Computed properties of Sc2CuGeO5 (P3m1)

This crystal was built from Sc2ZnGeO5 (P3m1; itself made from Ge2Sb2Te5 by substitution) by replacing Zn by Cu.

Method
r2SCAN+rVV10: meta-GGA DFT (VASP), gave the structure
rev-vdW-DF2: plane-wave DFT (VASP), relaxed for itself
LDA+U: local-orbital DFT (GPAW; U = 5.0 eV on Cu 3d), at the r2SCAN+rVV10 geometry

Computing times, on virtual CPUs of a shared Intel Xeon server
Method | k-points | One run
r2SCAN+rVV10 (VASP) | 11×11×3 | not given
rev-vdW-DF2 (VASP) | 11×11×3 | not given
LDA+U (GPAW) | 11×11×3 | 73 min on 2 CPUs
revTPSS (VASP) | 11×11×3 | not given
HSE06 (VASP) | 6×6×1 | not given
One run is the wall time to compute the 9-atom cell from scratch, at fixed geometry with those k-points, plus any analysis of its bands, orbitals and charges, which differs between methods.

A machine-learned potential finds that this structure, once disturbed, distorts and gains at least 105 meV per atom. r2SCAN+rVV10 tends to overstate a metal's moments. Optical values are for the mean permittivity over polarisations, from direct transitions, broadened by 0.1 eV or more, and lack excitons, local fields and phonons. They have a k-mesh of their own (16×16×4), which can leave them a few per cent off. In tests on transparent crystals, the index at 589 nm was typically 11% too high in PBEsol and 6% too high in r2SCAN. Where d or f shells are partly filled, semilocal DFT can put their empty levels several eV too low, or make an insulator a metal, and the spectrum is then far off. The spins were started parallel, and another order may lie lower.

Structure
The crystal is trigonal (P3m1). Its primitive cell in fractional coordinates:
a, b, c = 3.207, 3.207, 11.982 Å; α, β, γ = 90°, 90°, 120°
O 0 0 0.0039
O 0.6667 0.3333 0.7871
O 0.3333 0.6667 0.2034
O 0.3333 0.6667 0.6084
O 0.6667 0.3333 0.3832
Sc 0 0 0.6695
Sc 0 0 0.3194
Cu 0.6667 0.3333 0.117
Ge 0.3333 0.6667 0.9084

Properties
Formation energy (eV/atom): r2SCAN+rVV10 gives −2.320, rev-vdW-DF2 gives −2.273
Spin moment per atom (μB): r2SCAN+rVV10 gives 0.11, rev-vdW-DF2 gives 0.06, LDA+U gives 0.00
Volume per atom (Å³): r2SCAN+rVV10 gives 11.86, rev-vdW-DF2 gives 12.08
Reflectance at 589 nm (%): r2SCAN+rVV10 gives 14.1, rev-vdW-DF2 gives 16.8

It has no band gap in r2SCAN+rVV10, and the states at the Fermi level are mainly Cu d and O p.